Relaxed structures: ReRu4Ir3

Biaxial strain was applied to ReRu4Ir3 in the (11-20) plane. Positive strain is tensile. The atoms and the rest of the lattice relaxed, so that the only stress is the imposed one.

ReRu4Ir3 (P3m1), relaxed in PBEsol (VASP):
{"group": "P3m1", "cell": {"a": 2.712, "c": 17.278}, "sites": [["Ir", "1a", 0, 0, 0.4389], ["Ir", "1a", 0, 0, 0.9389], ["Ir", "1c", "2/3", "1/3", 0.3087], ["Re", "1a", 0, 0, 0.6881], ["Ru", "1a", 0, 0, 0.1842], ["Ru", "1c", "2/3", "1/3", 0.0647], ["Ru", "1c", "2/3", "1/3", 0.5648], ["Ru", "1c", "2/3", "1/3", 0.8117]]}

ReRu4Ir3 (P3m1), -1% biaxial strain in the (11-20) plane, relaxed in PBEsol (VASP):
{"group": "Cm", "cell": {"a": 4.651, "b": 2.731, "c": 17.106, "beta": 90.0}, "sites": [["Ir", "2a", 0.0005, 0, 0.9389], ["Ir", "2a", 0.0005, 0, 0.4387], ["Ir", "2a", 0.1661, 0.5, 0.3088], ["Re", "2a", 0.0009, 0, 0.6881], ["Ru", "2a", 0.0005, 0, 0.1844], ["Ru", "2a", 0.166, 0.5, 0.0646], ["Ru", "2a", 0.166, 0.5, 0.8119], ["Ru", "2a", 0.1662, 0.5, 0.5646]]}

ReRu4Ir3 (P3m1), -2% biaxial strain in the (11-20) plane, relaxed in PBEsol (VASP):
{"group": "Cm", "cell": {"a": 4.604, "b": 2.753, "c": 16.933, "beta": 90.0}, "sites": [["Ir", "2a", 0.0011, 0, 0.939], ["Ir", "2a", 0.0012, 0, 0.4386], ["Ir", "2a", 0.1653, 0.5, 0.3089], ["Re", "2a", 0.0021, 0, 0.6881], ["Ru", "2a", 0.001, 0, 0.1845], ["Ru", "2a", 0.1652, 0.5, 0.0646], ["Ru", "2a", 0.1652, 0.5, 0.8121], ["Ru", "2a", 0.1655, 0.5, 0.5644]]}

ReRu4Ir3 (P3m1), -3% biaxial strain in the (11-20) plane, relaxed in PBEsol (VASP):
{"group": "Cm", "cell": {"a": 4.557, "b": 2.779, "c": 16.76, "beta": 90.0}, "sites": [["Ir", "2a", 0.0019, 0, 0.4384], ["Ir", "2a", 0.002, 0, 0.939], ["Ir", "2a", 0.1644, 0.5, 0.3089], ["Re", "2a", 0.0035, 0, 0.6881], ["Ru", "2a", 0.0019, 0, 0.1846], ["Ru", "2a", 0.1642, 0.5, 0.8122], ["Ru", "2a", 0.1643, 0.5, 0.0646], ["Ru", "2a", 0.1646, 0.5, 0.5641]]}

ReRu4Ir3 (P3m1), -3% biaxial strain in the (11-20) plane, other dimensions held, relaxed in PBEsol (VASP):
{"group": "Cm", "cell": {"a": 4.557, "b": 2.712, "c": 16.76, "beta": 90.0}, "sites": [["Ir", "2a", 0.0011, 0, 0.9389], ["Ir", "2a", 0.0013, 0, 0.4385], ["Ir", "2a", 0.1653, 0.5, 0.3089], ["Re", "2a", 0.0019, 0, 0.6881], ["Ru", "2a", 0.001, 0, 0.1845], ["Ru", "2a", 0.1653, 0.5, 0.8123], ["Ru", "2a", 0.1653, 0.5, 0.0645], ["Ru", "2a", 0.1656, 0.5, 0.5642]]}
